Relaxed structures: Co2NiSi6

The amount of In in Co2NiSi6 was varied, by putting it in place of one Si atom (next to 1 Co and 3 Ni) in cells of 36 and 9 atoms. In each cell the atoms and the lattice relaxed.

Co2NiSi6 (P-3m1), relaxed in r2SCAN (GPAW):
{"group": "P-3m1", "cell": {"a": 3.77, "c": 9.29}, "sites": [["Co", "2d", "1/3", "2/3", 0.6679], ["Ni", "1a", 0, 0, 0], ["Si", "2c", 0, 0, 0.2544], ["Si", "2d", "1/3", "2/3", 0.419], ["Si", "2d", "1/3", "2/3", 0.9124]]}

Co2NiSi6 (P-3m1), relaxed in LDA (CP2K):
{"group": "P-3m1", "cell": {"a": 3.728, "c": 9.191}, "sites": [["Co", "2d", "1/3", "2/3", 0.6678], ["Ni", "1a", 0, 0, 0], ["Si", "2c", 0, 0, 0.2544], ["Si", "2d", "1/3", "2/3", 0.4188], ["Si", "2d", "1/3", "2/3", 0.9124]]}

In substituting for Si (next to 1 Co and 3 Ni) in Co2NiSi6 (P-3m1), 4.17% In, relaxed in PBEsol (VASP):
{"group": "P3m1", "cell": {"a": 7.563, "c": 9.354}, "sites": [["Co", "1a", 0, 0, 0.3491], ["Co", "1b", "1/3", "2/3", 0.6597], ["Co", "3d", 0.3353, 0.1676, 0.6691], ["Co", "3d", 0.501, 0.0019, 0.3325], ["In", "1a", 0, 0, 0.0864], ["Ni", "1c", "2/3", "1/3", 0.0033], ["Ni", "3d", 0.1756, 0.3513, 0.9932], ["Si", "1a", 0, 0, 0.5881], ["Si", "1b", "1/3", "2/3", 0.4163], ["Si", "1b", "1/3", "2/3", 0.901], ["Si", "1c", "2/3", "1/3", 0.2554], ["Si", "1c", "2/3", "1/3", 0.7474], ["Si", "3d", 0.0006, 0.5003, 0.0885], ["Si", "3d", 0.1676, 0.3351, 0.7429], ["Si", "3d", 0.1686, 0.3372, 0.2587], ["Si", "3d", 0.3346, 0.1673, 0.422], ["Si", "3d", 0.3394, 0.1697, 0.9107], ["Si", "3d", 0.5007, 0.0015, 0.5802]]}

In substituting for Si (next to 1 Co and 3 Ni) in Co2NiSi6 (P-3m1), 4.17% In, relaxed in LDA (CP2K):
{"group": "P3m1", "cell": {"a": 7.504, "c": 9.279}, "sites": [["Co", "1a", 0, 0, 0.3493], ["Co", "1b", "1/3", "2/3", 0.66], ["Co", "3d", 0.3353, 0.1676, 0.6693], ["Co", "3d", 0.501, 0.0021, 0.3322], ["In", "1a", 0, 0, 0.0858], ["Ni", "1c", "2/3", "1/3", 0.0035], ["Ni", "3d", 0.1759, 0.3518, 0.9931], ["Si", "1a", 0, 0, 0.5883], ["Si", "1b", "1/3", "2/3", 0.4163], ["Si", "1b", "1/3", "2/3", 0.9012], ["Si", "1c", "2/3", "1/3", 0.2552], ["Si", "1c", "2/3", "1/3", 0.7475], ["Si", "3d", 0.0005, 0.5002, 0.0883], ["Si", "3d", 0.1675, 0.3351, 0.7429], ["Si", "3d", 0.1687, 0.3373, 0.2587], ["Si", "3d", 0.3348, 0.1674, 0.422], ["Si", "3d", 0.3399, 0.17, 0.9108], ["Si", "3d", 0.5007, 0.0014, 0.5803]]}

In substituting for Si (next to 1 Co and 3 Ni) in Co2NiSi6 (P-3m1), 16.7% In, relaxed in PBEsol (VASP):
9
Lattice="-1.8929 3.2786 0 -1.8929 -3.2786 0 0 0 10.0111" pbc="T T T"
In -1.893 1.093 0.99
Si 0 0 2.883
Co -1.893 1.093 3.546
Si -1.893 -1.093 4.331
Si -1.893 1.093 5.837
Co -1.893 -1.093 6.619
Si 0 0 7.343
Si -1.893 -1.093 8.887
Ni 0 0 9.62

In substituting for Si (next to 1 Co and 3 Ni) in Co2NiSi6 (P-3m1), 16.7% In, relaxed in r2SCAN (GPAW):
9
Lattice="-1.8999 3.2907 0 -1.8999 -3.2907 0 0 0 10.0476" pbc="T T T"
In -1.9 1.097 0.992
Si 0 0 2.897
Co -1.9 1.097 3.556
Si -1.9 -1.097 4.349
Si -1.9 1.097 5.856
Co -1.9 -1.097 6.644
Si 0 0 7.371
Si -1.9 -1.097 8.919
Ni 0 0 9.653

In substituting for Si (next to 1 Co and 3 Ni) in Co2NiSi6 (P-3m1), 16.7% In, relaxed in LDA (CP2K):
9
Lattice="-1.8771 3.2513 0 -1.8771 -3.2513 0 0 0 9.9421" pbc="T T T"
In -1.877 1.084 0.982
Si 0 0 2.858
Co -1.877 1.084 3.521
Si -1.877 -1.084 4.305
Si -1.877 1.084 5.796
Co -1.877 -1.084 6.576
Si 0 0 7.293
Si -1.877 -1.084 8.826
Ni 0 0 9.553
